Relaxed structures: ScAuAgGa

Films of ScAuAgGa with (110) faces were cut to different thicknesses. Each has the bulk's composition, and bare surfaces. The in-plane lattice was held at the bulk's, and all atoms relaxed.

ScAuAgGa (F-43m), relaxed in PBEsol:
{"group": "F-43m", "cell": {"a": 6.498}, "sites": [["Ag", "4c", 0.25, 0.25, 0.25], ["Au", "4d", 0.25, 0.25, 0.75], ["Ga", "4b", 0, 0, 0.5], ["Sc", "4a", 0, 0, 0]]}

The (110) surface of ScAuAgGa (F-43m), 4.6 Å film, relaxed in r2SCAN:
8
Lattice="6.5472 0 0 0 4.6295 0 0 0 15.2977" pbc="T T F"
Ag 4.999 0 6.097
Au 1.613 0 6.456
Ga 0.05 2.315 6.651
Sc 3.158 2.315 6.788
Sc 6.432 0 8.51
Ga 3.324 0 8.646
Au 4.887 2.315 8.842
Ag 1.726 2.315 9.201

The (110) surface of ScAuAgGa (F-43m), 4.6 Å film, relaxed in PBEsol:
8
Lattice="6.4985 0 0 0 4.5951 0 0 0 15.2977" pbc="T T F"
Ag 4.972 0 6.168
Au 1.58 0 6.476
Ga 0.053 2.298 6.681
Sc 3.143 2.298 6.741
Ga 3.302 0 8.616
Sc 6.393 0 8.556
Au 4.829 2.298 8.822
Ag 1.723 2.298 9.13

The (110) surface of ScAuAgGa (F-43m), 6.9 Å film, relaxed in r2SCAN:
12
Lattice="6.5472 0 0 0 4.6295 0 0 0 17.5954" pbc="T T F"
Ag 5.165 0 6.121
Sc 3.279 2.315 6.459
Au 1.658 0 6.64
Ga 6.5 2.315 6.581
Ga 3.273 0 8.798
Sc 6.327 0 8.798
Ag 1.587 2.315 8.798
Au 4.709 2.315 8.798
Au 1.658 0 10.955
Ga 6.5 2.315 11.014
Sc 3.279 2.315 11.136
Ag 5.165 0 11.474

The (110) surface of ScAuAgGa (F-43m), 6.9 Å film, relaxed in PBEsol:
12
Lattice="6.4985 0 0 0 4.5951 0 0 0 17.5954" pbc="T T F"
Ag 5.076 0 6.218
Sc 3.25 2.298 6.467
Au 1.63 0 6.637
Ga 6.47 2.298 6.597
Ga 3.258 0 8.798
Sc 6.318 0 8.798
Ag 1.616 2.298 8.798
Au 4.695 2.298 8.798
Au 1.63 0 10.959
Ga 6.47 2.298 10.998
Sc 3.25 2.298 11.129
Ag 5.076 0 11.378

The (110) surface of ScAuAgGa (F-43m), 9.2 Å film, relaxed in r2SCAN:
16
Lattice="6.5472 0 0 0 4.6295 0 0 0 19.8931" pbc="T T F"
Ag 5.371 0 5.814
Au 1.835 0 6.591
Sc 3.501 2.315 6.582
Ga 6.448 2.315 6.597
Sc 6.204 0 8.502
Ag 1.548 2.315 8.754
Ga 3.184 0 8.854
Au 4.644 2.315 9.088
Au 1.371 0 10.805
Ga 6.457 2.315 11.039
Ag 4.821 0 11.139
Sc 2.93 2.315 11.391
Sc 0.228 0 13.311
Ga 3.175 0 13.297
Au 5.109 2.315 13.302
Ag 2.097 2.315 14.079

The (110) surface of ScAuAgGa (F-43m), 9.2 Å film, relaxed in PBEsol:
16
Lattice="6.4985 0 0 0 4.5951 0 0 0 19.8931" pbc="T T F"
Ag 5.238 0 5.902
Au 1.778 0 6.603
Sc 3.464 2.298 6.606
Ga 6.433 2.298 6.608
Sc 6.192 0 8.522
Ga 3.184 0 8.834
Ag 1.557 2.298 8.782
Au 4.646 2.298 9.084
Au 1.397 0 10.81
Ag 4.807 0 11.111
Ga 6.433 2.298 11.059
Sc 2.942 2.298 11.371
Sc 0.215 0 13.287
Ga 3.184 0 13.285
Au 5.027 2.298 13.29
Ag 1.989 2.298 13.992
